Relaxed structures: SmNi2Sb2

Films of SmNi2Sb2 with (100) faces were cut to different thicknesses. Each has the bulk's composition, and bare surfaces. The in-plane lattice was held at the bulk's, and all atoms relaxed.

SmNi2Sb2 (P4/nmm), spin-polarized, not the ground state, relaxed in PBEsol (our DFT code):
{"group": "P4/nmm", "origin": 2, "cell": {"a": 4.419, "c": 9.89}, "sites": [["Ni", "2a", 0.25, 0.75, 0], ["Ni", "2c", 0.25, 0.25, 0.3773], ["Sb", "2b", 0.25, 0.75, 0.5], ["Sb", "2c", 0.25, 0.25, 0.1269], ["Sm", "2c", 0.25, 0.25, 0.758]]}

SmNi2Sb2 (P4/nmm), spin-polarized, not the ground state, relaxed in r2SCAN (VASP):
{"group": "P4/nmm", "origin": 2, "cell": {"a": 4.464, "c": 10.008}, "sites": [["Ni", "2a", 0.25, 0.75, 0], ["Ni", "2c", 0.25, 0.25, 0.378], ["Sb", "2b", 0.25, 0.75, 0.5], ["Sb", "2c", 0.25, 0.25, 0.1265], ["Sm", "2c", 0.25, 0.25, 0.7597]]}

The (100) surface of SmNi2Sb2 (P4/nmm), 4.4 Å film, spin-polarized, not the ground state, relaxed in PBEsol (our DFT code):
10
Lattice="4.4186 0 0 0 9.8906 0 0 0 15.2094" pbc="T T F"
Sb 0 4.98 6.151
Sb 2.209 8.523 6.327
Sm 2.209 2.579 6.715
Ni 2.209 6.029 6.773
Ni 0 9.616 7.013
Ni 2.209 0.275 8.196
Ni 0 3.862 8.436
Sm 0 7.312 8.495
Sb 0 1.367 8.882
Sb 2.209 4.911 9.058
